Relaxed structures: CrMnP2S6

Biaxial strain was applied to CrMnP2S6 in the (001) plane. Positive strain is tensile. Indices refer to the conventional cell of the ordered crystal (C2). The atoms and the rest of the lattice relaxed, so that the only stress is the imposed one.

CrMnP2S6 (C2), +0.5% biaxial strain in the (001) plane, spin-polarized, relaxed in rev-vdW-DF2 (VASP):
{"group": "C2", "cell": {"a": 5.926, "b": 10.266, "c": 6.547, "beta": 107.4}, "sites": [["Cr", "2a", 0, 0.333, 0], ["Mn", "2a", 0, 0.6671, 0], ["P", "4c", 0.059, 0, 0.176], ["S", "4c", 0.2374, 0.3323, 0.7548], ["S", "4c", 0.2389, 0.4931, 0.2449], ["S", "4c", 0.2421, 0.1745, 0.2461]]}

CrMnP2S6 (C2), +1% biaxial strain in the (001) plane, spin-polarized, relaxed in rev-vdW-DF2 (VASP):
{"group": "C2", "cell": {"a": 5.955, "b": 10.317, "c": 6.531, "beta": 107.44}, "sites": [["Cr", "2a", 0, 0.333, 0], ["Mn", "2a", 0, 0.667, 0], ["P", "4c", 0.0588, 0, 0.1764], ["S", "4c", 0.2382, 0.3327, 0.7553], ["S", "4c", 0.2391, 0.493, 0.2443], ["S", "4c", 0.241, 0.1742, 0.2457]]}

CrMnP2S6 (C2), +1.5% biaxial strain in the (001) plane, spin-polarized, relaxed in rev-vdW-DF2 (VASP):
{"group": "C2", "cell": {"a": 5.984, "b": 10.368, "c": 6.517, "beta": 107.56}, "sites": [["Cr", "2a", 0, 0.333, 0], ["Mn", "2a", 0, 0.6671, 0], ["P", "4c", 0.059, 0, 0.1768], ["S", "4c", 0.2387, 0.3332, 0.7557], ["S", "4c", 0.2397, 0.4929, 0.2439], ["S", "4c", 0.2403, 0.1738, 0.2453]]}

CrMnP2S6 (C2), +1.5% biaxial strain in the (001) plane, other dimensions held, spin-polarized, relaxed in rev-vdW-DF2 (VASP):
{"group": "C2", "cell": {"a": 5.985, "b": 10.368, "c": 6.566, "beta": 107.5}, "sites": [["Cr", "2a", 0, 0.3331, 0], ["Mn", "2a", 0, 0.667, 0], ["P", "4c", 0.0588, 0, 0.1755], ["S", "4c", 0.2387, 0.3333, 0.7571], ["S", "4c", 0.2398, 0.4929, 0.2426], ["S", "4c", 0.2401, 0.1738, 0.2438]]}
